Crystal record: KScHf2O6 (C2/m)

This crystal was modelled from KBiZr2O6 (C2/m; itself made from NaBiTi2O6 by substitution) by replacing Zr by Hf, then replacing Bi by Sc.

Method
We optimised the atoms and lattice with plane-wave PBE, keeping the symmetry. For comparison we relaxed it with the machine-learned potential MACE-MPA-0.

Computing times, on virtual CPUs of a shared Intel Xeon (Granite Rapids) server
Method | k-points | One run
PBE | 6×6×6 | 1.7 min on 1 CPU
MACE-MPA-0 | n/a | under 1 s on 1 CPU
One run is the wall time to compute the 10-atom cell from scratch, at fixed geometry with those k-points, plus any analysis of its bands, orbitals and charges, which differs between methods.

A machine-learned potential finds that this structure, once disturbed, distorts and gains at least 12 meV per atom.

Properties
Property | PBE | MACE-MPA-0
Band gap (eV) | 4.06 | n/a
Formation energy (eV/atom) | −3.107 | −3.317
Volume per atom (Å³) | 16.10 | 16.15
Bulk modulus (GPa) | n/a | 93
Harmonic-mean electron mass (m_e) | 0.549 | n/a

In PBE the gap is indirect; the valence edge is mainly O p.

Stability
At 0 K, MACE-MPA-0 finds it unstable, with imaginary vibration at the zone centre (down to 53i cm⁻¹).

Structure
data_KScHf2O6
_symmetry_space_group_name_H-M 'C2/m'
_symmetry_Int_Tables_number 12
_cell_length_a 11.279
_cell_length_b 5.682
_cell_length_c 5.593
_cell_angle_alpha 90
_cell_angle_beta 116.1
_cell_angle_gamma 90
loop_
_atom_site_label
_atom_site_fract_x
_atom_site_fract_y
_atom_site_fract_z
O1 0.1263 0 0.813
O2 0.1328 0.2388 0.2966
K1 0 0.5 0.5
Hf1 0.2251 0 0.6103
Sc1 0 0 0

K has 4 O at 2.69 Å; Hf has 5 O at 1.91 to 2.10 Å; Sc has 6 O at 2.11 to 2.16 Å.